Computed properties of AgCuGeTe3 (Cm)

AgCuGeTe3 was built from AgCuGeSe3 (Cm; itself made from Cu2GeSe3 by substitution) by replacing Se by Te.

How was it computed?
The geometry is from PBE (GPAW, 550 eV cutoff) under symmetry constraints. Values from the machine-learned potential SevenNet-l3i5 follow a separate relaxation.

Computing times, on virtual CPUs of a shared server
Method | k-points | One run
PBE (GPAW) | 10×10×7 | 3.1 min on 8 CPUs
revTPSS (VASP) | 10×10×7 | not given
SevenNet-l3i5 | n/a | under 1 s on 1 CPU
One run is the wall time to compute the 6-atom cell from scratch, at fixed geometry with those k-points, plus any analysis of its bands, orbitals and charges, which differs between methods.

The density of states is a broadened average over interpolated bands, and can be 20% or more from the value at the Fermi level itself.

Where are the atoms?
data_AgCuGeTe3
_symmetry_space_group_name_H-M 'Cm'
_symmetry_Int_Tables_number 8
_cell_length_a 14.419
_cell_length_b 4.423
_cell_length_c 6.18
_cell_angle_alpha 90
_cell_angle_beta 115.19
_cell_angle_gamma 90
loop_
_atom_site_label
_atom_site_fract_x
_atom_site_fract_y
_atom_site_fract_z
Cu1 0.8346 0 0.1015
Ge1 0.4989 0 0.7357
Te1 0.6737 0 0.6977
Te2 0.337 0 0.3167
Te3 0.9893 0 0.9904
Ag1 0.1665 0 0.42

What is known of its stability?
At 0 K, local-orbital PBE in the program CP2K finds no imaginary vibration at the zone centre.

What does the calculation predict?
Property | PBE | SevenNet-l3i5
Formation energy (eV/atom) | −0.096 | −0.097
Volume per atom (Å³) | 29.72 | 29.89
Bulk modulus (GPa) | n/a | 43
Density of states at E_F (states/eV per atom) | 0.21 | n/a
Shear modulus (GPa) | n/a | 12
Highest phonon at Γ (cm⁻¹) | n/a | 208

It has no band gap in PBE, and the states at the Fermi level are mainly Te p and Cu d.